Magnetic moments of KCo3Al8O17 (R3m)

The starting structure is that of NaAl11O17 (R3m), with the Al on one of its sites replaced by Co, and Na replaced by K.

Method
VASP relaxed the atoms and the lattice in PBE+U, with PBE PAW potentials (O, Al, K_sv, Co), a 520 eV cutoff, Gaussian smearing of 0.05 eV, U = 3.32 eV on Co d and 5×5×5 k-points along the computed cell's own vectors. r2SCAN was run once at that geometry, with no U, from the same starting spins. The spins are collinear and spin–orbit coupling is left out, so no moment has an orbital part. An atom's moment is the part within a sphere round it, so the atoms' moments needn't add up to the cell's.

Computing times, on virtual CPUs of a shared server
Method | k-points | Work | Runs | Total CPU time
PBE+U (VASP) | 5×5×5 | 1 cell of 29 atoms, relaxed | 15 | 26 h
r2SCAN (VASP) | 5×5×5 | 1 cell of 29 atoms, fixed geometry | 1 | 76 min
A total includes any relaxation, mostly from another method's geometry, and further runs for band edges, spin states, other properties or references, whose cells and meshes can differ.

The PBE+U formation energy is against the pure elements, each relaxed by the same method but with no U on Co. It includes the fitted corrections of Wang et al. (2021) that the Materials Project uses: −0.687 eV for each O and −1.638 eV for each Co. In a test on known compounds, such values lay typically 0.05 eV per atom from measured enthalpies, and over 0.18 in one case of ten. It doesn't show whether the crystal is stable against other compounds.

Structure
The crystal is trigonal, R3m (No. 160, hexagonal axes), with a = 5.645 Å, c = 34.407 Å. These and the sites are of the conventional cell, and the computed one has 29 atoms.

Element | Site | Position | Spin moment in PBE+U (μB) | Spin moment in r2SCAN (μB)
O | 3a | 0, 0, 0.7025 | 0.00 | 0.00
O | 3a | 0, 0, 0.9047 | 0.00 | 0.00
O | 9b | 0.1559, 0.3119, 0.0325 | 0.00 | 0.00
O | 9b | 0.5097, 0.0195, 0.3000 | 0.00 | 0.00
O | 9b | 0.1618, 0.3236, 0.2362 | 0.00 | 0.00
O | 9b | 0.5008, 0.0016, 0.0955 | 0.00 | 0.00
O | 3a | 0, 0, 0.5002 | 0.00 | 0.00
O | 3a | 0, 0, 0.2978 | 0.00 | 0.00
O | 3a | 0, 0, 0.0937 | 0.00 | 0.00
Al | 9b | 0.3364, 0.1682, 0.0705 | 0.00 | 0.00
Al | 3a | 0, 0, 0.9996 | 0.00 | 0.00
Al | 3a | 0, 0, 0.5503 | 0.00 | 0.00
Al | 3a | 0, 0, 0.4502 | 0.00 | 0.00
Al | 3a | 0, 0, 0.6493 | 0.00 | 0.00
Al | 3a | 0, 0, 0.3509 | 0.00 | 0.00
K | 3a | 0, 0, 0.1720 | 0.00 | 0.00
Co | 9b | 0.3332, 0.1666, 0.2654 | 0.00 | 0.00

Results
Net spin moment of the 29-atom cell: PBE+U gives 0.00 μB, r2SCAN gives 0.01 μB
Formation energy: PBE+U gives −2.810 eV/atom
Volume: PBE+U gives 10.91 Å³ per atom

In PBE+U the state given has no atom with a moment of 0.1 μB or more, and a gap at the computed k-points. Its spins started with sizes of 0.6 μB on Co. The crystal was first relaxed from a start with parallel spins, and one other pattern of signs was then tried at that geometry. That ended with much the same moments as the first. An order that wasn't tried may lie lower. The same was done from high starting moments on Co, which ended 31 meV per atom higher, with up to 3.0 μB on Co. The relaxation kept the symmetry of the atoms and their starting spins. Any distortions of under 0.02 Å were then averaged out.